Relaxed structures: HfTi3O8

Biaxial strain was applied to HfTi3O8 in the (001) plane. Positive strain is tensile. Indices refer to the conventional cell of the ordered crystal (P2/m). On the tetragonal axes of the simpler crystal in which Ti and Hf aren't told apart, (001) is of the type {100}. The atoms and the rest of the lattice relaxed, so that the only stress is the imposed one.

HfTi3O8 (P2/m), relaxed in PBE (CP2K):
{"group": "P2/m", "cell": {"a": 4.682, "b": 3.049, "c": 9.37, "beta": 90.18}, "sites": [["Hf", "1f", 0, 0.5, 0.5], ["O", "2m", 0.1922, 0, 0.096], ["O", "2m", 0.2054, 0, 0.6029], ["O", "2n", 0.3052, 0.5, 0.8522], ["O", "2n", 0.3117, 0.5, 0.3389], ["Ti", "1b", 0, 0.5, 0], ["Ti", "2m", 0.4998, 0, 0.243]]}

HfTi3O8 (P2/m), -0.5% biaxial strain in the (001) plane, relaxed in PBEsol (VASP):
{"group": "P2/m", "cell": {"a": 4.616, "b": 3.004, "c": 9.345, "beta": 90.1}, "sites": [["Hf", "1f", 0, 0.5, 0.5], ["O", "2m", 0.1949, 0, 0.0949], ["O", "2m", 0.2122, 0, 0.603], ["O", "2n", 0.3026, 0.5, 0.8519], ["O", "2n", 0.3073, 0.5, 0.3369], ["Ti", "1b", 0, 0.5, 0], ["Ti", "2m", 0.4992, 0, 0.2422]]}

HfTi3O8 (P2/m), -0.5% biaxial strain in the (001) plane, relaxed in PBE (CP2K):
{"group": "P2/m", "cell": {"a": 4.657, "b": 3.034, "c": 9.429, "beta": 90.16}, "sites": [["Hf", "1f", 0, 0.5, 0.5], ["O", "2m", 0.1947, 0, 0.0948], ["O", "2m", 0.2082, 0, 0.6019], ["O", "2n", 0.3027, 0.5, 0.8509], ["O", "2n", 0.309, 0.5, 0.3378], ["Ti", "1b", 0, 0.5, 0], ["Ti", "2m", 0.4999, 0, 0.2431]]}

HfTi3O8 (P2/m), -1% biaxial strain in the (001) plane, relaxed in PBEsol (VASP):
{"group": "P2/m", "cell": {"a": 4.593, "b": 2.989, "c": 9.403, "beta": 90.07}, "sites": [["Hf", "1f", 0, 0.5, 0.5], ["O", "2m", 0.1972, 0, 0.0939], ["O", "2m", 0.2151, 0, 0.602], ["O", "2n", 0.3004, 0.5, 0.8509], ["O", "2n", 0.3042, 0.5, 0.3358], ["Ti", "1b", 0, 0.5, 0], ["Ti", "2m", 0.4991, 0, 0.2423]]}

HfTi3O8 (P2/m), -1% biaxial strain in the (001) plane, relaxed in PBE (CP2K):
{"group": "P2/m", "cell": {"a": 4.634, "b": 3.019, "c": 9.488, "beta": 90.14}, "sites": [["Hf", "1f", 0, 0.5, 0.5], ["O", "2m", 0.197, 0, 0.0937], ["O", "2m", 0.2112, 0, 0.6008], ["O", "2n", 0.3006, 0.5, 0.8499], ["O", "2n", 0.3057, 0.5, 0.3366], ["Ti", "1b", 0, 0.5, 0], ["Ti", "2m", 0.4998, 0, 0.2431]]}

HfTi3O8 (P2/m), -1.5% biaxial strain in the (001) plane, relaxed in PBEsol (VASP):
{"group": "P2/m", "cell": {"a": 4.57, "b": 2.974, "c": 9.46, "beta": 90.05}, "sites": [["Hf", "1f", 0, 0.5, 0.5], ["O", "2m", 0.1999, 0, 0.0927], ["O", "2m", 0.2185, 0, 0.6009], ["O", "2n", 0.2979, 0.5, 0.8496], ["O", "2n", 0.3007, 0.5, 0.3346], ["Ti", "1b", 0, 0.5, 0], ["Ti", "2m", 0.499, 0, 0.2424]]}

HfTi3O8 (P2/m), -1.5% biaxial strain in the (001) plane, relaxed in PBE (CP2K):
{"group": "P2/m", "cell": {"a": 4.611, "b": 3.004, "c": 9.545, "beta": 90.12}, "sites": [["Hf", "1f", 0, 0.5, 0.5], ["O", "2m", 0.1988, 0, 0.0929], ["O", "2m", 0.2138, 0, 0.6], ["O", "2n", 0.2991, 0.5, 0.8491], ["O", "2n", 0.3027, 0.5, 0.3356], ["Ti", "1b", 0, 0.5, 0], ["Ti", "2m", 0.4996, 0, 0.2432]]}

HfTi3O8 (P2/m), -1.5% biaxial strain in the (001) plane, other dimensions held, relaxed in PBEsol (VASP):
{"group": "P2/m", "cell": {"a": 4.57, "b": 2.974, "c": 9.286, "beta": 90.12}, "sites": [["Hf", "1f", 0, 0.5, 0.5], ["O", "2m", 0.1976, 0, 0.0941], ["O", "2m", 0.217, 0, 0.602], ["O", "2n", 0.2996, 0.5, 0.8512], ["O", "2n", 0.303, 0.5, 0.3356], ["Ti", "1b", 0, 0.5, 0], ["Ti", "2m", 0.4989, 0, 0.2421]]}

HfTi3O8 (P2/m), -1.5% biaxial strain in the (001) plane, other dimensions held, relaxed in PBE (CP2K):
{"group": "P2/m", "cell": {"a": 4.611, "b": 3.004, "c": 9.37, "beta": 90.18}, "sites": [["Hf", "1f", 0, 0.5, 0.5], ["O", "2m", 0.1976, 0, 0.094], ["O", "2m", 0.2126, 0, 0.601], ["O", "2n", 0.2999, 0.5, 0.8502], ["O", "2n", 0.3048, 0.5, 0.3367], ["Ti", "1b", 0, 0.5, 0], ["Ti", "2m", 0.4996, 0, 0.243]]}
